Relaxed structures: Y2HfO5

Films of Y2HfO5 with (001) faces were cut to different thicknesses. Each has the bulk's composition, and bare surfaces. Indices refer to the conventional cell of the ordered crystal (Cmcm). The in-plane lattice was held at the bulk's, and all atoms relaxed.

The (001) surface of Y2HfO5 (Cmcm), 5.4 Å film, relaxed in r2SCAN (VASP):
8
Lattice="5.9495 -0.0016 0 -1.4015 3.8373 0 0 0 16.9594" pbc="T T F"
Y 1.447 0.528 6.71
O 1.402 2.687 6.778
O 4.1 3.672 7.095
O 2.794 1.02 8.48
Hf 2.774 3.188 8.48
O 4.1 3.672 9.864
Y 1.447 0.528 10.249
O 1.402 2.687 10.181

The (001) surface of Y2HfO5 (Cmcm), 5.4 Å film, relaxed in PBEsol (GPAW):
8
Lattice="5.9234 -0.0035 0 -1.3966 3.8239 0 0 0 16.9594" pbc="T T F"
Y 1.443 0.527 6.713
O 1.4 2.678 6.772
O 4.095 3.663 7.091
O 2.752 1.005 8.48
Hf 2.749 3.171 8.48
O 4.095 3.663 9.868
Y 1.443 0.527 10.246
O 1.4 2.678 10.187

The (001) surface of Y2HfO5 (Cmcm), 10.8 Å film, relaxed in r2SCAN (VASP):
16
Lattice="5.9495 -0.0016 0 -1.4015 3.8373 0 0 0 22.3378" pbc="T T F"
Y 1.342 0.49 6.79
O 1.29 2.646 6.817
O 3.978 3.628 7.008
Hf 2.683 3.155 8.389
O 2.762 1.009 8.471
O 4.048 3.653 9.83
O 1.491 2.719 10.215
Y 1.466 0.536 10.512
Y 3.082 3.3 11.825
O 3.057 1.117 12.123
O 0.5 0.183 12.508
Hf 1.865 0.681 13.949
O 1.786 2.827 13.867
O 0.57 0.208 15.33
O 3.258 1.19 15.521
Y 3.206 3.346 15.548

The (001) surface of Y2HfO5 (Cmcm), 10.8 Å film, relaxed in PBEsol (GPAW):
16
Lattice="5.9234 -0.0035 0 -1.3966 3.8239 0 0 0 22.3378" pbc="T T F"
Y 1.404 0.513 6.763
O 1.356 2.662 6.767
O 4.048 3.645 7.062
Hf 2.691 3.15 8.403
O 2.743 1.002 8.469
O 4.031 3.639 9.872
O 1.489 2.711 10.221
Y 1.463 0.534 10.509
Y 3.064 3.286 11.829
O 3.037 1.109 12.117
O 0.496 0.181 12.466
Hf 1.836 0.671 13.935
O 1.784 2.818 13.869
O 0.479 0.175 15.276
O 3.171 1.158 15.571
Y 3.123 3.307 15.574

The (001) surface of Y2HfO5 (Cmcm), 16.1 Å film, relaxed in r2SCAN (VASP):
24
Lattice="5.9495 -0.0016 0 -1.4015 3.8373 0 0 0 27.7161" pbc="T T F"
Y 1.427 0.521 6.728
O 1.381 2.679 6.749
O 4.075 3.663 7.045
O 2.8 1.023 8.436
Hf 2.731 3.172 8.38
O 4.048 3.653 9.848
O 1.509 2.726 10.184
Y 1.475 0.539 10.459
Y 3.089 3.303 11.853
O 3.06 1.118 12.11
O 0.518 0.189 12.447
Hf 1.866 0.681 13.858
O 1.757 2.816 13.858
O 0.518 0.189 15.269
O 3.06 1.118 15.606
Y 3.089 3.303 15.863
Y 1.475 0.539 17.257
O 1.509 2.726 17.532
O 4.048 3.653 17.868
O 2.8 1.023 19.28
Hf 2.731 3.172 19.336
O 4.075 3.663 20.671
Y 1.427 0.521 20.988
O 1.381 2.679 20.967

The (001) surface of Y2HfO5 (Cmcm), 16.1 Å film, relaxed in PBEsol (GPAW):
24
Lattice="5.9234 -0.0035 0 -1.3966 3.8239 0 0 0 27.7161" pbc="T T F"
Y 1.438 0.525 6.736
O 1.392 2.676 6.738
O 4.088 3.66 7.082
Hf 2.708 3.156 8.401
O 2.757 1.007 8.453
O 4.027 3.638 9.881
O 1.494 2.713 10.208
Y 1.462 0.534 10.476
Y 3.067 3.287 11.853
O 3.042 1.111 12.094
O 0.503 0.184 12.443
Hf 1.863 0.681 13.858
O 1.773 2.815 13.858
O 0.503 0.184 15.274
O 3.042 1.111 15.622
Y 3.067 3.287 15.863
Y 1.462 0.534 17.24
O 1.494 2.713 17.509
O 4.027 3.638 17.835
O 2.757 1.007 19.263
Hf 2.708 3.156 19.315
O 4.088 3.66 20.634
Y 1.438 0.525 20.98
O 1.392 2.676 20.978
